Relaxed structures: SiGeO4

In SiGeO4, every Ge atom was replaced by C or Sn. Each began in the structure of SiGeO4, and the atoms and the lattice relaxed within its symmetry.

SnSiO4 (P63mc), held on the lattice of SiGeO4, relaxed in PBEsol (GPAW) (doubtful):
{"group": "P6_3mc", "cell": {"a": 5.475, "c": 8.935}, "sites": [["O", "2b", "1/3", "2/3", 0.2636], ["O", "6c", 0.026, 0.513, 0.4959], ["Si", "2b", "1/3", "2/3", 0.437], ["Sn", "2b", "1/3", "2/3", 0.0616]]}
